Relaxed structures: B2NP

Films of B2NP with (100) faces were cut to different thicknesses. Each has the bulk's composition, and bare surfaces. Indices refer to the conventional cell of the ordered crystal (Pmn21). The in-plane lattice was held at the bulk's, and all atoms relaxed.

B2NP (Pmn21), relaxed in HSE06:
{"group": "Pmn2_1", "cell": {"a": 2.865, "b": 5.055, "c": 4.715}, "sites": [["B", "2a", 0, 0.6385, 0.0257], ["B", "2a", 0, 0.9356, 0.4745], ["N", "2a", 0, 0.9369, 0.1182], ["P", "2a", 0, 0.5762, 0.6315]]}

B2NP (Pmn21), relaxed in r2SCAN+D3(BJ)-ATM:
{"group": "Pmn2_1", "cell": {"a": 2.873, "b": 5.056, "c": 4.733}, "sites": [["B", "2a", 0, 0.6368, 0.0246], ["B", "2a", 0, 0.9347, 0.4752], ["N", "2a", 0, 0.9361, 0.1186], ["P", "2a", 0, 0.5764, 0.6317]]}

The (100) surface of B2NP (Pmn21), 4.3 Å film, relaxed in HSE06:
12
Lattice="5.0561 0 0 0 4.7148 0 0 0 15.8635" pbc="T T F"
P 2.095 0.615 6.168
B 1.671 2.372 6.619
N 0.404 3.06 6.714
B 0.476 4.491 6.835
B 3.115 0.176 7.932
N 4.703 0.576 7.932
B 4.764 2.29 7.932
P 2.957 2.992 7.932
B 0.476 4.491 9.028
N 0.404 3.06 9.149
B 1.671 2.372 9.244
P 2.095 0.615 9.695

The (100) surface of B2NP (Pmn21), 4.3 Å film, relaxed in PBEsol:
12
Lattice="5.0623 0 0 0 4.7154 0 0 0 15.8635" pbc="T T F"
P 2.101 0.609 6.168
B 1.675 2.371 6.611
N 0.403 3.061 6.714
B 0.475 4.497 6.836
B 3.119 0.179 7.932
N 4.705 0.585 7.932
B 4.772 2.285 7.932
P 2.956 2.991 7.932
B 0.475 4.497 9.028
N 0.403 3.061 9.15
B 1.675 2.371 9.253
P 2.101 0.609 9.695

The (100) surface of B2NP (Pmn21), 4.3 Å film, relaxed in r2SCAN:
12
Lattice="5.0666 0 0 0 4.7454 0 0 0 15.8635" pbc="T T F"
P 2.094 0.625 6.161
B 1.676 2.385 6.614
N 0.411 3.083 6.709
B 0.477 4.52 6.824
B 3.119 0.165 7.932
N 4.713 0.575 7.932
B 4.772 2.314 7.932
P 2.962 3.009 7.932
B 0.477 4.52 9.039
B 1.676 2.385 9.249
N 0.411 3.083 9.154
P 2.094 0.625 9.702

The (100) surface of B2NP (Pmn21), 4.3 Å film, relaxed in r2SCAN+D3(BJ)-ATM:
12
Lattice="5.0538 0 0 0 4.7314 0 0 0 15.8635" pbc="T T F"
P 2.092 0.621 6.16
B 1.673 2.378 6.613
N 0.407 3.073 6.709
B 0.474 4.508 6.824
B 3.111 0.166 7.932
N 4.702 0.576 7.932
B 4.76 2.305 7.932
P 2.953 2.999 7.932
B 0.474 4.508 9.04
N 0.407 3.073 9.155
B 1.673 2.378 9.25
P 2.092 0.621 9.703

The (100) surface of B2NP (Pmn21), 7.2 Å film, relaxed in HSE06:
20
Lattice="5.0561 0 0 0 4.7148 0 0 0 18.727" pbc="T T F"
P 2.048 0.604 6.144
B 1.67 2.347 6.655
N 0.433 3.061 6.897
B 0.505 4.489 6.979
B 3.165 0.155 7.802
P 2.968 2.986 7.853
N 4.703 0.571 7.99
B 4.756 2.276 8.026
P 2.13 0.623 9.363
B 1.836 2.494 9.363
N 0.319 2.902 9.363
B 0.274 4.617 9.363
N 4.703 0.571 10.737
B 4.756 2.276 10.7
B 3.165 0.155 10.925
P 2.968 2.986 10.874
B 0.505 4.489 11.748
N 0.433 3.061 11.83
B 1.67 2.347 12.072
P 2.048 0.604 12.583

The (100) surface of B2NP (Pmn21), 7.2 Å film, relaxed in PBEsol:
20
Lattice="5.0623 0 0 0 4.7154 0 0 0 18.727" pbc="T T F"
P 2.054 0.6 6.147
B 1.674 2.347 6.65
N 0.43 3.062 6.896
B 0.505 4.493 6.977
B 3.171 0.156 7.803
P 2.973 2.985 7.853
N 4.708 0.576 7.991
B 4.762 2.272 8.027
P 2.131 0.62 9.363
B 1.834 2.494 9.363
N 0.318 2.905 9.363
B 0.273 4.616 9.363
N 4.708 0.576 10.736
B 4.762 2.272 10.7
B 3.171 0.156 10.924
P 2.973 2.985 10.874
B 0.505 4.493 11.75
N 0.43 3.062 11.831
B 1.674 2.347 12.077
P 2.054 0.6 12.58

The (100) surface of B2NP (Pmn21), 7.2 Å film, relaxed in r2SCAN:
20
Lattice="5.0666 0 0 0 4.7454 0 0 0 18.727" pbc="T T F"
P 2.045 0.615 6.134
B 1.675 2.361 6.646
N 0.438 3.084 6.884
B 0.502 4.518 6.96
B 3.164 0.145 7.798
P 2.976 3.004 7.845
N 4.711 0.57 7.981
B 4.766 2.3 8.018
P 2.136 0.626 9.363
B 1.851 2.501 9.363
N 0.327 2.916 9.363
B 0.28 4.656 9.363
N 4.711 0.57 10.746
B 4.766 2.3 10.709
B 3.164 0.145 10.929
P 2.976 3.004 10.882
N 0.438 3.084 11.843
B 0.502 4.518 11.767
B 1.675 2.361 12.081
P 2.045 0.615 12.593

The (100) surface of B2NP (Pmn21), 7.2 Å film, relaxed in r2SCAN+D3(BJ)-ATM:
20
Lattice="5.0538 0 0 0 4.7314 0 0 0 18.727" pbc="T T F"
P 2.044 0.611 6.135
B 1.672 2.355 6.647
N 0.434 3.074 6.885
B 0.5 4.506 6.962
B 3.157 0.146 7.8
P 2.967 2.995 7.849
N 4.7 0.57 7.984
B 4.753 2.291 8.02
P 2.13 0.624 9.363
B 1.845 2.495 9.363
N 0.324 2.91 9.363
B 0.279 4.64 9.363
N 4.7 0.57 10.743
B 4.753 2.291 10.707
B 3.157 0.146 10.927
P 2.967 2.995 10.878
N 0.434 3.074 11.842
B 0.5 4.506 11.765
B 1.672 2.355 12.08
P 2.044 0.611 12.592

The (100) surface of B2NP (Pmn21), 10.0 Å film, relaxed in HSE06:
28
Lattice="5.0561 0 0 0 4.7148 0 0 0 21.5905" pbc="T T F"
P 2.028 0.603 6.141
B 1.662 2.343 6.671
N 0.435 3.061 6.971
B 0.508 4.491 7.035
B 3.171 0.155 7.779
P 2.972 2.988 7.842
N 4.704 0.573 8.044
B 4.751 2.275 8.091
P 2.133 0.617 9.315
B 1.834 2.483 9.337
N 0.326 2.907 9.46
B 0.296 4.608 9.45
B 3.215 0.124 10.795
N 4.73 0.553 10.795
B 4.761 2.257 10.795
P 2.935 2.969 10.795
N 0.326 2.907 12.131
B 0.296 4.608 12.14
P 2.133 0.617 12.275
B 1.834 2.483 12.253
N 4.704 0.573 13.546
B 4.751 2.275 13.499
P 2.972 2.988 13.749
B 3.171 0.155 13.811
N 0.435 3.061 14.619
B 0.508 4.491 14.555
B 1.662 2.343 14.92
P 2.028 0.603 15.449

The (100) surface of B2NP (Pmn21), 10.0 Å film, relaxed in PBEsol:
28
Lattice="5.0623 0 0 0 4.7154 0 0 0 21.5905" pbc="T T F"
P 2.036 0.6 6.147
B 1.666 2.344 6.667
N 0.432 3.063 6.973
B 0.509 4.496 7.037
B 3.18 0.156 7.781
P 2.976 2.987 7.842
N 4.71 0.578 8.049
B 4.756 2.272 8.094
P 2.133 0.614 9.315
B 1.831 2.483 9.337
B 0.293 4.608 9.45
N 0.324 2.909 9.461
B 3.221 0.124 10.795
N 4.737 0.556 10.795
B 4.766 2.254 10.795
P 2.939 2.968 10.795
N 0.324 2.909 12.13
B 0.293 4.608 12.141
P 2.133 0.614 12.275
B 1.831 2.483 12.253
N 4.71 0.578 13.541
B 4.756 2.272 13.496
P 2.976 2.987 13.749
B 3.18 0.156 13.809
N 0.432 3.063 14.617
B 0.509 4.496 14.554
B 1.666 2.344 14.923
P 2.036 0.6 15.443

The (100) surface of B2NP (Pmn21), 10.0 Å film, relaxed in r2SCAN:
28
Lattice="5.0666 0 0 0 4.7454 0 0 0 21.5905" pbc="T T F"
P 2.024 0.615 6.125
B 1.667 2.358 6.655
N 0.439 3.085 6.95
B 0.502 4.521 7.008
B 3.169 0.145 7.77
P 2.978 3.006 7.828
N 4.712 0.573 8.027
B 4.759 2.299 8.073
P 2.138 0.621 9.311
B 1.849 2.491 9.334
B 0.302 4.644 9.446
N 0.334 2.923 9.453
B 3.214 0.118 10.795
N 4.737 0.554 10.795
B 4.771 2.279 10.795
P 2.945 2.99 10.795
N 0.334 2.923 12.137
B 0.302 4.644 12.145
P 2.138 0.621 12.279
B 1.849 2.491 12.257
B 4.759 2.299 13.518
N 4.712 0.573 13.564
B 3.169 0.145 13.821
P 2.978 3.006 13.762
N 0.439 3.085 14.64
B 0.502 4.521 14.582
B 1.667 2.358 14.935
P 2.024 0.615 15.465

The (100) surface of B2NP (Pmn21), 10.0 Å film, relaxed in r2SCAN+D3(BJ)-ATM:
28
Lattice="5.0538 0 0 0 4.7314 0 0 0 21.5905" pbc="T T F"
P 2.023 0.611 6.129
B 1.664 2.351 6.659
N 0.435 3.075 6.954
B 0.501 4.509 7.013
B 3.162 0.146 7.775
P 2.969 2.996 7.835
N 4.701 0.573 8.033
B 4.746 2.29 8.079
P 2.133 0.619 9.315
B 1.843 2.485 9.337
B 0.302 4.629 9.448
N 0.331 2.916 9.456
B 3.208 0.118 10.795
N 4.726 0.554 10.795
B 4.758 2.271 10.795
P 2.937 2.981 10.795
N 0.331 2.916 12.135
B 0.302 4.629 12.142
P 2.133 0.619 12.276
B 1.843 2.485 12.253
B 4.746 2.29 13.512
N 4.701 0.573 13.558
B 3.162 0.146 13.815
P 2.969 2.996 13.755
N 0.435 3.075 14.636
B 0.501 4.509 14.578
B 1.664 2.351 14.932
P 2.023 0.611 15.461

The (100) surface of B2NP (Pmn21), 12.9 Å film, relaxed in HSE06:
36
Lattice="5.0561 0 0 0 4.7148 0 0 0 24.454" pbc="T T F"
P 2.019 0.604 6.146
B 1.657 2.344 6.682
N 0.434 3.063 7.003
B 0.507 4.493 7.061
B 3.171 0.156 7.777
P 2.971 2.99 7.842
N 4.703 0.575 8.071
B 4.747 2.276 8.12
P 2.136 0.618 9.308
B 1.835 2.482 9.334
N 0.327 2.908 9.502
B 0.3 4.607 9.488
B 3.224 0.121 10.773
N 4.735 0.552 10.843
B 4.754 2.251 10.849
P 2.931 2.97 10.783
P 2.134 0.613 12.227
B 1.829 2.476 12.227
N 0.325 2.907 12.227
B 0.313 4.6 12.227
N 4.735 0.552 13.611
B 4.754 2.251 13.605
B 3.224 0.121 13.681
P 2.931 2.97 13.671
N 0.327 2.908 14.952
B 0.3 4.607 14.966
P 2.136 0.618 15.146
B 1.835 2.482 15.12
B 4.747 2.276 16.334
N 4.703 0.575 16.383
P 2.971 2.99 16.612
B 3.171 0.156 16.677
B 0.507 4.493 17.393
N 0.434 3.063 17.451
B 1.657 2.344 17.772
P 2.019 0.604 18.308

The (100) surface of B2NP (Pmn21), 12.9 Å film, relaxed in PBEsol:
36
Lattice="5.0623 0 0 0 4.7154 0 0 0 24.454" pbc="T T F"
P 2.027 0.601 6.154
B 1.662 2.345 6.679
N 0.431 3.065 7.008
B 0.509 4.498 7.066
B 3.181 0.158 7.78
P 2.977 2.99 7.843
N 4.71 0.58 8.08
B 4.753 2.273 8.125
P 2.137 0.615 9.309
B 1.831 2.482 9.333
N 0.325 2.911 9.506
B 0.298 4.607 9.489
B 3.231 0.121 10.773
N 4.743 0.554 10.846
P 2.935 2.969 10.783
B 4.76 2.249 10.851
P 2.135 0.61 12.227
B 1.825 2.475 12.227
N 0.321 2.909 12.227
B 0.31 4.6 12.227
N 4.743 0.554 13.608
B 4.76 2.249 13.603
B 3.231 0.121 13.68
P 2.935 2.969 13.671
N 0.325 2.911 14.948
B 0.298 4.607 14.965
P 2.137 0.615 15.145
B 1.831 2.482 15.121
B 4.753 2.273 16.328
N 4.71 0.58 16.374
P 2.977 2.99 16.611
B 3.181 0.158 16.674
N 0.431 3.065 17.446
B 0.509 4.498 17.388
B 1.662 2.345 17.775
P 2.027 0.601 18.3

The (100) surface of B2NP (Pmn21), 12.9 Å film, relaxed in r2SCAN:
36
Lattice="5.0666 0 0 0 4.7454 0 0 0 24.454" pbc="T T F"
P 2.014 0.616 6.123
B 1.662 2.359 6.658
N 0.437 3.087 6.974
B 0.5 4.523 7.026
B 3.168 0.147 7.761
P 2.977 3.008 7.822
N 4.71 0.576 8.045
B 4.755 2.299 8.091
P 2.141 0.622 9.298
B 1.85 2.49 9.324
N 0.335 2.925 9.487
B 0.307 4.642 9.476
B 3.222 0.115 10.768
N 4.741 0.553 10.835
B 4.763 2.272 10.84
P 2.94 2.991 10.778
P 2.139 0.618 12.227
B 1.845 2.485 12.227
N 0.333 2.925 12.227
B 0.319 4.635 12.227
N 4.741 0.553 13.619
B 4.763 2.272 13.614
B 3.222 0.115 13.686
P 2.94 2.991 13.676
N 0.335 2.925 14.966
B 0.307 4.642 14.978
B 1.85 2.49 15.13
P 2.141 0.622 15.156
N 4.71 0.576 16.409
B 4.755 2.299 16.362
P 2.977 3.008 16.632
B 3.168 0.147 16.693
B 0.5 4.523 17.428
N 0.437 3.087 17.48
B 1.662 2.359 17.796
P 2.014 0.616 18.331

The (100) surface of B2NP (Pmn21), 12.9 Å film, relaxed in r2SCAN+D3(BJ)-ATM:
36
Lattice="5.0538 0 0 0 4.7314 0 0 0 24.454" pbc="T T F"
P 2.013 0.612 6.13
B 1.659 2.352 6.665
N 0.434 3.077 6.982
B 0.499 4.511 7.034
B 3.161 0.147 7.769
P 2.968 2.998 7.832
N 4.699 0.576 8.055
B 4.742 2.29 8.101
P 2.136 0.62 9.305
B 1.843 2.484 9.33
N 0.332 2.918 9.494
B 0.306 4.627 9.482
B 3.216 0.115 10.771
N 4.731 0.553 10.838
B 4.751 2.264 10.843
P 2.932 2.982 10.781
P 2.134 0.615 12.227
B 1.838 2.478 12.227
N 0.33 2.917 12.227
B 0.318 4.62 12.227
N 4.731 0.553 13.616
B 4.751 2.264 13.611
B 3.216 0.115 13.683
P 2.932 2.982 13.673
N 0.332 2.918 14.96
B 0.306 4.627 14.972
P 2.136 0.62 15.149
B 1.843 2.484 15.124
N 4.699 0.576 16.399
B 4.742 2.29 16.353
P 2.968 2.998 16.622
B 3.161 0.147 16.685
B 0.499 4.511 17.42
N 0.434 3.077 17.472
B 1.659 2.352 17.789
P 2.013 0.612 18.324
